Relaxed structures: Ga5AlAs3Sb3

In Ga5AlAs3Sb3, every As atom was replaced by N or P. Each began in the structure of Ga5AlAs3Sb3, and the atoms and the lattice relaxed within its symmetry.

Ga5AlAs3Sb3 (R3), relaxed in PBE (SIESTA):
{"group": "R3", "cell": {"a": 7.364, "c": 21.01}, "sites": [["Al", "3a", 0, 0, 0.1724], ["As", "3a", 0, 0, 0.2916], ["As", "3a", 0, 0, 0.6244], ["As", "3a", 0, 0, 0.9577], ["Ga", "3a", 0, 0, 0.5042], ["Ga", "3a", 0, 0, 0.8377], ["Ga", "9b", 0.0001, 0.3338, 0.3289], ["Sb", "9b", 0.0008, 0.334, 0.7911]]}

Ga5AlN3Sb3 (R3), unstable to distortion according to a learned potential, relaxed in PBE (SIESTA):
{"group": "R3", "cell": {"a": 6.504, "c": 19.924}, "sites": [["Al", "3a", 0, 0, 0.1975], ["Ga", "3a", 0, 0, 0.5239], ["Ga", "3a", 0, 0, 0.8573], ["Ga", "9b", 0.0034, 0.3336, 0.6461], ["N", "3a", 0, 0, 0.2916], ["N", "3a", 0, 0, 0.6234], ["N", "3a", 0, 0, 0.9566], ["Sb", "9b", 0.0103, 0.3434, 0.7864]]}

Ga5AlP3Sb3 (R3), relaxed in PBE (SIESTA):
{"group": "R3", "cell": {"a": 7.206, "c": 20.622}, "sites": [["Al", "3a", 0, 0, 0.1755], ["Ga", "3a", 0, 0, 0.5073], ["Ga", "3a", 0, 0, 0.8408], ["Ga", "9b", 0.0001, 0.3341, 0.3263], ["P", "3a", 0, 0, 0.2917], ["P", "3a", 0, 0, 0.6244], ["P", "3a", 0, 0, 0.9578], ["Sb", "9b", 0.001, 0.3341, 0.7906]]}

Ga5AlP3Sb3 (R3), held on the lattice of Ga5AlAs3Sb3, relaxed in PBEsol (VASP):
{"group": "R3", "cell": {"a": 7.207, "c": 20.601}, "sites": [["Al", "3a", 0, 0, 0.8244], ["Ga", "3a", 0, 0, 0.1591], ["Ga", "3a", 0, 0, 0.493], ["Ga", "9b", 0.0012, 0.3338, 0.0071], ["P", "3a", 0, 0, 0.0424], ["P", "3a", 0, 0, 0.3761], ["P", "3a", 0, 0, 0.7077], ["Sb", "9b", 0.0004, 0.3328, 0.2093]]}

Ga5AlP3Sb3 (R3), held on the lattice of Ga5AlAs3Sb3, relaxed in PBE (SIESTA):
{"group": "R3", "cell": {"a": 7.364, "c": 21.008}, "sites": [["Al", "3a", 0, 0, 0.8249], ["Ga", "3a", 0, 0, 0.1595], ["Ga", "3a", 0, 0, 0.4929], ["Ga", "9b", 0.0005, 0.3334, 0.0069], ["P", "3a", 0, 0, 0.0427], ["P", "3a", 0, 0, 0.3759], ["P", "3a", 0, 0, 0.7089], ["Sb", "9b", 0.0001, 0.3325, 0.8755]]}
